Relaxed structures: Pd10InHgSe2

Biaxial strain was applied to Pd10InHgSe2 in the (001) plane. Positive strain is tensile. The atoms and the rest of the lattice relaxed, so that the only stress is the imposed one.

Pd10InHgSe2 (I4/mmm), -2% biaxial strain in the (001) plane, relaxed in r2SCAN (VASP):
{"group": "I4/mmm", "cell": {"a": 5.615, "c": 14.563}, "sites": [["Hg", "2a", 0, 0, 0], ["In", "2b", 0, 0, 0.5], ["Pd", "4c", 0, 0.5, 0], ["Pd", "16m", 0.2486, 0.2486, 0.359], ["Se", "4d", 0, 0.5, 0.25]]}

Pd10InHgSe2 (I4/mmm), -2% biaxial strain in the (001) plane, relaxed in PBEsol (VASP):
{"group": "I4/mmm", "cell": {"a": 5.572, "c": 14.375}, "sites": [["Hg", "2a", 0, 0, 0], ["In", "2b", 0, 0, 0.5], ["Pd", "4c", 0, 0.5, 0], ["Pd", "16m", 0.2489, 0.2489, 0.3582], ["Se", "4d", 0, 0.5, 0.25]]}

Pd10InHgSe2 (I4/mmm), -1% biaxial strain in the (001) plane, relaxed in r2SCAN (VASP):
{"group": "I4/mmm", "cell": {"a": 5.673, "c": 14.37}, "sites": [["Hg", "2a", 0, 0, 0], ["In", "2b", 0, 0, 0.5], ["Pd", "4c", 0, 0.5, 0], ["Pd", "16m", 0.2483, 0.2483, 0.359], ["Se", "4d", 0, 0.5, 0.25]]}

Pd10InHgSe2 (I4/mmm), -1% biaxial strain in the (001) plane, relaxed in PBEsol (VASP):
{"group": "I4/mmm", "cell": {"a": 5.629, "c": 14.177}, "sites": [["Hg", "2a", 0, 0, 0], ["In", "2b", 0, 0, 0.5], ["Pd", "4c", 0, 0.5, 0], ["Pd", "16m", 0.2487, 0.2487, 0.3581], ["Se", "4d", 0, 0.5, 0.25]]}

Pd10InHgSe2 (I4/mmm), +1% biaxial strain in the (001) plane, relaxed in r2SCAN (VASP):
{"group": "I4/mmm", "cell": {"a": 5.787, "c": 13.965}, "sites": [["Hg", "2a", 0, 0, 0], ["In", "2b", 0, 0, 0.5], ["Pd", "4c", 0, 0.5, 0], ["Pd", "16m", 0.2477, 0.2477, 0.3585], ["Se", "4d", 0, 0.5, 0.25]]}

Pd10InHgSe2 (I4/mmm), +1% biaxial strain in the (001) plane, relaxed in PBEsol (VASP):
{"group": "I4/mmm", "cell": {"a": 5.743, "c": 13.78}, "sites": [["Hg", "2a", 0, 0, 0], ["In", "2b", 0, 0, 0.5], ["Pd", "4c", 0, 0.5, 0], ["Pd", "16m", 0.2481, 0.2481, 0.3577], ["Se", "4d", 0, 0.5, 0.25]]}

Pd10InHgSe2 (I4/mmm), +2% biaxial strain in the (001) plane, relaxed in r2SCAN (VASP):
{"group": "I4/mmm", "cell": {"a": 5.845, "c": 13.795}, "sites": [["Hg", "2a", 0, 0, 0], ["In", "2b", 0, 0, 0.5], ["Pd", "4c", 0, 0.5, 0], ["Pd", "16m", 0.2473, 0.2473, 0.3587], ["Se", "4d", 0, 0.5, 0.25]]}

Pd10InHgSe2 (I4/mmm), +2% biaxial strain in the (001) plane, relaxed in PBEsol (VASP):
{"group": "I4/mmm", "cell": {"a": 5.8, "c": 13.616}, "sites": [["Hg", "2a", 0, 0, 0], ["In", "2b", 0, 0, 0.5], ["Pd", "4c", 0, 0.5, 0], ["Pd", "16m", 0.2478, 0.2478, 0.358], ["Se", "4d", 0, 0.5, 0.25]]}

Pd10InHgSe2 (I4/mmm), +2% biaxial strain in the (001) plane, other dimensions held, relaxed in r2SCAN (VASP):
{"group": "I4/mmm", "cell": {"a": 5.845, "c": 14.177}, "sites": [["Hg", "2a", 0, 0, 0], ["In", "2b", 0, 0, 0.5], ["Pd", "4c", 0, 0.5, 0], ["Pd", "16m", 0.2475, 0.2475, 0.3592], ["Se", "4d", 0, 0.5, 0.25]]}

Pd10InHgSe2 (I4/mmm), +2% biaxial strain in the (001) plane, other dimensions held, relaxed in PBEsol (VASP):
{"group": "I4/mmm", "cell": {"a": 5.8, "c": 13.963}, "sites": [["Hg", "2a", 0, 0, 0], ["In", "2b", 0, 0, 0.5], ["Pd", "4c", 0, 0.5, 0], ["Pd", "16m", 0.248, 0.248, 0.358], ["Se", "4d", 0, 0.5, 0.25]]}
